Relaxed structures: Al6Ge5

In Al6Ge5, one Al atom in 24 was replaced by Mg, Mo or Ru. All runs used one cell of 44 atoms, in which the atoms and the lattice relaxed.

Mg substituting for Al in Al6Ge5 (R-3c), 1 in 24, relaxed in r2SCAN:
44
Lattice="5.7379 -3.3173 7.7995 -5.7349 -3.2747 7.8155 0.0355 -6.6194 -7.8191" pbc="T T T"
Ge 0.039 -6.631 -6.154
Ge 0.112 -6.767 -3.684
Al -1.759 -8.249 -3.019
Al 2.401 -7.435 -3.039
Mg -0.602 -4.376 -2.957
Al 1.83 -4.984 -0.957
Al 0.539 -8.965 -0.943
Al -2.313 -5.838 -0.825
Ge 0.025 -6.592 -0.311
Ge 1.979 -3.128 0.949
Ge 2.034 -10.022 0.976
Ge -4.004 -6.609 0.989
Al -3.387 -9.158 1.056
Al 3.996 -8.274 1.075
Al -0.521 -2.373 1.076
Ge 0.026 -6.595 2.187
Al 1.857 -8.173 2.831
Al -2.27 -7.342 2.837
Al 0.498 -4.232 2.846
Ge -1.675 -9.902 2.914
Ge 3.751 -6.375 2.87
Ge -2.012 -3.464 2.946
Ge -3.717 -6.725 4.841
Ge 2.078 -9.736 4.864
Al -0.441 -8.961 4.95
Ge 1.766 -3.347 4.88
Al 2.393 -5.877 4.983
Al -1.779 -5.003 4.977
Ge 0.059 -6.589 5.571
Al 0.542 -10.839 6.72
Al -3.944 -4.9 6.712
Ge -1.963 -10.048 6.818
Al 3.444 -4.073 6.803
Ge -1.994 -3.142 6.843
Ge 3.917 -6.612 6.932
Ge -0.023 -6.586 8.061
Al -1.854 -8.167 8.666
Al 2.248 -7.347 8.744
Al -0.48 -4.21 8.697
Al 0.502 -8.992 10.845
Al -2.287 -5.857 10.792
Al 1.824 -4.969 10.817
Ge 0.018 -6.593 11.422
Ge -0.008 -6.589 13.91

Mg substituting for Al in Al6Ge5 (R-3c), 1 in 24, relaxed in PBEsol:
44
Lattice="5.7081 -3.3141 7.7938 -5.704 -3.2723 7.8085 0.0341 -6.5954 -7.805" pbc="T T T"
Ge 0.035 -6.61 -6.155
Ge 0.126 -6.755 -3.673
Al -1.739 -8.233 -3.001
Al 2.409 -7.406 -3.019
Mg -0.653 -4.386 -3.005
Al 1.794 -4.961 -0.957
Al 0.557 -8.95 -0.933
Al -2.308 -5.854 -0.808
Ge 0.026 -6.591 -0.305
Ge 1.963 -3.103 0.945
Ge 2.038 -9.996 0.99
Ge -4.007 -6.601 1.005
Al -3.359 -9.152 1.063
Al 3.994 -8.223 1.088
Al -0.547 -2.369 1.092
Ge 0.023 -6.578 2.2
Al 1.842 -8.158 2.843
Ge -1.65 -9.88 2.92
Al -2.268 -7.316 2.851
Ge 3.699 -6.311 2.862
Al 0.514 -4.222 2.854
Ge -2.014 -3.478 2.953
Ge -3.712 -6.725 4.843
Ge 2.084 -9.695 4.865
Ge 1.758 -3.345 4.883
Al -0.449 -8.938 4.952
Al 2.39 -5.875 4.992
Al -1.774 -4.989 4.979
Ge 0.059 -6.572 5.556
Al 0.563 -10.813 6.718
Al -3.944 -4.898 6.709
Ge -1.952 -10.029 6.826
Al 3.432 -4.066 6.814
Ge -1.99 -3.13 6.836
Ge 3.936 -6.619 6.916
Ge -0.01 -6.567 8.057
Al -1.838 -8.142 8.643
Al 2.251 -7.336 8.739
Al -0.483 -4.205 8.691
Al 0.5 -8.968 10.84
Al -2.285 -5.862 10.775
Al 1.817 -4.944 10.806
Ge 0.022 -6.575 11.397
Ge -0.009 -6.572 13.894

Mo substituting for Al in Al6Ge5 (R-3c), 1 in 24, relaxed in r2SCAN:
44
Lattice="5.6639 -3.0869 7.6929 -5.8082 -3.2758 7.7185 -0.0917 -6.6852 -7.8433" pbc="T T T"
Ge -0.089 -6.68 -6.283
Ge -0.496 -6.617 -3.864
Al -2.044 -8.45 -3.147
Al 2.025 -6.79 -2.929
Mo 0.07 -4.571 -2.584
Al -2.24 -5.621 -1.5
Al 0.213 -8.916 -1.057
Al 1.857 -4.886 -0.628
Ge -0.08 -6.51 -0.543
Ge 1.802 -9.963 0.772
Ge -4.176 -6.563 0.845
Al -3.603 -9.12 0.951
Al 3.739 -8.183 0.979
Ge 1.992 -2.973 1.016
Al -0.615 -2.336 1.127
Ge 0.056 -6.415 1.973
Al -2.244 -7.218 2.385
Al 1.639 -8.181 2.68
Ge -1.906 -9.747 2.846
Al 0.454 -4.125 2.831
Ge -2.109 -3.605 2.869
Ge 3.77 -6.774 3.253
Ge -3.537 -6.876 4.526
Ge 1.741 -9.761 4.644
Ge 1.606 -2.922 4.747
Al -0.647 -8.795 4.84
Al 2.153 -5.599 4.836
Al -2.03 -4.925 5.096
Ge -0.103 -6.451 5.485
Al -4.723 -5.517 6.387
Al 3.301 -3.735 6.544
Al 0.34 -10.755 6.562
Ge 4.062 -6.256 6.619
Ge -2.107 -9.877 6.748
Ge -2.156 -3.105 6.799
Ge -0.057 -6.449 7.972
Al 2.308 -7.233 8.367
Al -0.62 -4.086 8.623
Al -1.785 -8.103 8.834
Al 1.639 -4.939 10.534
Al 0.209 -8.99 10.684
Al -2.453 -5.524 10.754
Ge -0.195 -6.524 11.21
Ge -0.153 -6.387 13.698

Mo substituting for Al in Al6Ge5 (R-3c), 1 in 24, relaxed in PBEsol:
44
Lattice="5.6415 -3.0176 7.6464 -5.7838 -3.2319 7.6588 -0.1156 -6.6566 -7.8268" pbc="T T T"
Ge -0.039 -6.659 -6.395
Ge -0.514 -6.536 -3.982
Al -1.992 -8.416 -3.236
Al 1.986 -6.7 -2.99
Mo 0.029 -4.587 -2.554
Al -2.337 -5.583 -1.512
Al 0.198 -8.863 -1.034
Ge -0.104 -6.446 -0.604
Al 1.848 -4.822 -0.559
Ge 1.785 -9.932 0.753
Ge -4.216 -6.441 0.793
Al -3.542 -8.965 0.951
Al 3.695 -8.125 0.974
Ge 1.999 -2.816 0.966
Al -0.693 -2.308 1.071
Ge 0.131 -6.315 1.91
Al -2.225 -6.951 2.323
Al 1.588 -8.151 2.68
Ge -1.873 -9.582 2.803
Al 0.485 -4.015 2.756
Ge -2.115 -3.672 2.835
Ge 3.768 -6.772 3.252
Ge 1.678 -9.745 4.596
Ge -3.413 -7.007 4.558
Al 2.132 -5.479 4.715
Ge 1.537 -2.779 4.683
Al -0.689 -8.667 4.826
Al -2.061 -4.896 5.108
Ge -0.074 -6.351 5.451
Al -4.682 -5.474 6.226
Al 0.281 -10.647 6.544
Ge 4.035 -6.136 6.496
Al 3.259 -3.608 6.461
Ge -2.171 -9.825 6.664
Ge -2.167 -3.001 6.746
Ge -0.135 -6.408 7.951
Al 2.282 -7.035 8.255
Al -0.661 -4.04 8.585
Al -1.811 -8.077 8.892
Al 1.61 -4.917 10.484
Al 0.308 -8.982 10.713
Al -2.426 -5.403 10.673
Ge -0.216 -6.517 11.101
Ge -0.149 -6.28 13.597

Ru substituting for Al in Al6Ge5 (R-3c), 1 in 24, relaxed in r2SCAN:
44
Lattice="5.6556 -3.1348 7.5888 -5.796 -3.1543 7.682 0.0525 -6.7648 -7.838" pbc="T T T"
Ge 0.105 -6.65 -6.182
Ge 0.116 -6.553 -3.714
Al -1.76 -8.231 -3.217
Al 2.401 -7.415 -3.152
Ru -0.089 -4.392 -2.494
Al -2.242 -5.567 -1.394
Al 0.376 -8.854 -1.245
Al 1.946 -4.903 -0.843
Ge -0.01 -6.445 -0.613
Ge 1.924 -9.956 0.666
Al -3.415 -9.13 0.807
Ge -4.061 -6.537 0.858
Ge 1.979 -3.074 0.912
Al 3.883 -8.247 0.964
Al -0.545 -2.222 1.135
Ge 0.03 -6.462 1.917
Al -2.216 -7.321 2.451
Al 1.691 -8.188 2.579
Ge -1.678 -9.863 2.674
Al 0.42 -4.17 2.735
Ge -2.065 -3.426 2.876
Ge 3.803 -6.813 3.203
Ge 1.842 -9.76 4.548
Ge -3.455 -6.952 4.575
Al -0.587 -8.818 4.735
Ge 1.649 -3.133 4.668
Al 2.179 -5.665 4.782
Al -2.06 -4.859 5.003
Ge -0.128 -6.45 5.369
Al -4.779 -5.447 6.26
Al 0.409 -10.742 6.479
Al 3.316 -3.765 6.504
Ge -2.074 -9.887 6.632
Ge 4.007 -6.242 6.592
Ge -2.117 -2.989 6.644
Ge -0.052 -6.451 7.862
Al 2.305 -7.197 8.349
Al -0.585 -4.049 8.411
Al -1.757 -8.08 8.805
Al -2.374 -5.604 10.547
Al 1.649 -4.834 10.455
Al 0.331 -9.014 10.704
Ge -0.107 -6.524 11.093
Ge -0.139 -6.305 13.582

Ru substituting for Al in Al6Ge5 (R-3c), 1 in 24, relaxed in PBEsol:
44
Lattice="5.6337 -3.11 7.5443 -5.7624 -3.1187 7.6331 0.0558 -6.7567 -7.8134" pbc="T T T"
Ge 0.122 -6.614 -6.203
Ge 0.104 -6.505 -3.728
Al -1.733 -8.217 -3.245
Al 2.402 -7.336 -3.16
Ru -0.067 -4.386 -2.479
Al -2.263 -5.526 -1.452
Al 0.364 -8.844 -1.232
Ge -0.061 -6.44 -0.662
Al 1.889 -4.877 -0.712
Ge 1.918 -9.939 0.635
Al -3.345 -9.081 0.807
Ge -4.041 -6.478 0.846
Ge 2.012 -2.913 0.871
Al 3.855 -8.205 0.965
Al -0.583 -2.173 1.082
Ge 0.11 -6.391 1.877
Al -2.152 -7.215 2.406
Ge -1.595 -9.798 2.634
Al 1.66 -8.191 2.584
Al 0.465 -4.082 2.653
Ge -2.053 -3.436 2.844
Ge 3.816 -6.85 3.23
Ge 1.803 -9.781 4.518
Ge -3.363 -7.092 4.576
Ge 1.596 -3.065 4.632
Al -0.597 -8.76 4.719
Al 2.167 -5.597 4.688
Al -2.073 -4.878 4.941
Ge -0.11 -6.401 5.315
Al -4.692 -5.396 6.135
Al 3.3 -3.688 6.438
Al 0.374 -10.687 6.49
Ge 4.012 -6.173 6.487
Ge -2.099 -9.816 6.603
Ge -2.158 -2.984 6.573
Ge -0.064 -6.459 7.818
Al 2.322 -7.115 8.254
Al -0.62 -4.065 8.339
Al -1.746 -8.054 8.854
Al 1.627 -4.818 10.371
Al -2.338 -5.55 10.52
Al 0.419 -9.024 10.67
Ge -0.085 -6.539 11.004
Ge -0.103 -6.238 13.501
